Triclinic CoIr3Sb4P4 from first principles

CoIr3Sb4P4 was modelled from IrSbP (P21/c) by replacing 25% of the Ir by Co in an ordered pattern.

How was it computed?
Structure relaxed by HSE06 in the program VASP. Relaxed separately: r2SCAN (VASP).

Computing times, on virtual CPUs of a shared Intel Xeon server
Method | k-points | One run
HSE06 (VASP) | 3×3×3 | 9.2 min on 16 CPUs
r2SCAN (VASP) | 5×5×5 | 4.3 min on 8 CPUs
SCAN (VASP) | 5×5×5 | 9.9 min on 4 CPUs
sX-LDA (VASP) | 3×3×3 | 9.9 min on 16 CPUs
One run is the wall time to compute the 12-atom cell from scratch, at fixed geometry with those k-points, plus any analysis of its bands, orbitals and charges, which differs between methods. Semilocal runs correct the energies, forces and stresses of HSE06 (VASP) for a coarse k-mesh, and a single run's time leaves them out.

The properties listed below are for a state with no moment on Co. Spin-orbit coupling is left out of the properties listed below, though the crystal holds Ir and Sb. The formation energy's elemental references include orthorhombic P. The HSE06 k-mesh is coarse, which can put its gap about 0.05 eV off.

Where are the atoms?
The crystal is triclinic, P1 (No. 1), with a = 6.111 Å, b = 6.153 Å, c = 6.173 Å, α = 66.7°, β = 90.0°, γ = 90.0°. Its sites are P (0.634, 0.849, 0.335), (0.367, 0.140, 0.677), (0.136, 0.150, 0.176), (0.856, 0.846, 0.825); Sb (0.131, 0.657, 0.642), (0.877, 0.342, 0.363), (0.622, 0.353, 0.855), (0.379, 0.666, 0.127); Co (0.517, 0.795, 0.700); Ir (0.484, 0.207, 0.298), (0.016, 0.204, 0.798), (0.982, 0.792, 0.204).

What does the calculation predict?
Property | Method and value
Band gap (eV) | HSE06 gives 1.08, r2SCAN gives 0.69
Formation energy (eV/atom) | HSE06 gives −0.620, r2SCAN gives −0.555
Volume per atom (Å³) | HSE06 gives 17.77, r2SCAN gives 18.14

In HSE06 the gap is indirect. sX-LDA typically makes a semiconductor's gap 0.5 eV too narrow. The hybrid sX-LDA in the program VASP disagrees on the band gap, giving 0.30 eV.

What is known of its stability?
At 0 K, the machine-learned potential PET-OMat-S+D3(BJ) finds no imaginary vibration at the zone centre. Its HSE06 energy of mixing from IrSbP and CoSbP in the P21/c structure is +16 meV/atom.